Relaxed structures: Cd4SSe2Te

The Se and Te atoms of Cd4SSe2Te were arranged in different patterns on the sites that they share. All patterns used one cell of 16 atoms with 6 of these sites, and the atoms and the lattice relaxed.

Cd4SSe2Te (P3m1), P3m1 order with 40% unlike pairs, relaxed in PBEsol (VASP):
{"group": "P3m1", "cell": {"a": 4.332, "c": 14.161}, "sites": [["Cd", "1a", 0, 0, 0.2383], ["Cd", "1a", 0, 0, 0.7638], ["Cd", "1c", "2/3", "1/3", 0.0114], ["Cd", "1c", "2/3", "1/3", 0.4844], ["S", "1a", 0, 0, 0.0594], ["Se", "1c", "2/3", "1/3", 0.2989], ["Se", "1c", "2/3", "1/3", 0.8243], ["Te", "1a", 0, 0, 0.5654]]}

Cd4SSe2Te (P3m1), P3m1 order with 30% unlike pairs, relaxed in PBEsol (VASP):
{"group": "P3m1", "cell": {"a": 4.33, "c": 28.344}, "sites": [["Cd", "1a", 0, 0, 0.1171], ["Cd", "1a", 0, 0, 0.3798], ["Cd", "1a", 0, 0, 0.6166], ["Cd", "1a", 0, 0, 0.8802], ["Cd", "1c", "2/3", "1/3", 0.0037], ["Cd", "1c", "2/3", "1/3", 0.2402], ["Cd", "1c", "2/3", "1/3", 0.5036], ["Cd", "1c", "2/3", "1/3", 0.7565], ["S", "1a", 0, 0, 0.0278], ["S", "1a", 0, 0, 0.5277], ["Se", "1a", 0, 0, 0.7868], ["Se", "1c", "2/3", "1/3", 0.1475], ["Se", "1c", "2/3", "1/3", 0.4102], ["Se", "1c", "2/3", "1/3", 0.9103], ["Te", "1a", 0, 0, 0.2807], ["Te", "1c", "2/3", "1/3", 0.6573]]}

Cd4SSe2Te (P3m1), P3m1 order with 20% unlike pairs, relaxed in PBEsol (VASP):
{"group": "P3m1", "cell": {"a": 4.329, "c": 14.178}, "sites": [["Cd", "1a", 0, 0, 0.2438], ["Cd", "1a", 0, 0, 0.7708], ["Cd", "1b", "1/3", "2/3", 0.4911], ["Cd", "1b", "1/3", "2/3", 0.9968], ["S", "1a", 0, 0, 0.9484], ["Se", "1a", 0, 0, 0.4303], ["Se", "1b", "1/3", "2/3", 0.1835], ["Te", "1b", "1/3", "2/3", 0.6893]]}

Cd4SSe2Te (P3m1), P3m1 order with 10% unlike pairs, relaxed in PBEsol (VASP):
{"group": "P3m1", "cell": {"a": 4.33, "c": 28.337}, "sites": [["Cd", "1a", 0, 0, 0.125], ["Cd", "1a", 0, 0, 0.3721], ["Cd", "1a", 0, 0, 0.6088], ["Cd", "1a", 0, 0, 0.888], ["Cd", "1c", "2/3", "1/3", 0.0118], ["Cd", "1c", "2/3", "1/3", 0.2486], ["Cd", "1c", "2/3", "1/3", 0.4957], ["Cd", "1c", "2/3", "1/3", 0.7479], ["S", "1a", 0, 0, 0.0355], ["S", "1a", 0, 0, 0.52], ["Se", "1a", 0, 0, 0.2788], ["Se", "1c", "2/3", "1/3", 0.1553], ["Se", "1c", "2/3", "1/3", 0.4024], ["Se", "1c", "2/3", "1/3", 0.9181], ["Te", "1a", 0, 0, 0.7886], ["Te", "1c", "2/3", "1/3", 0.6496]]}
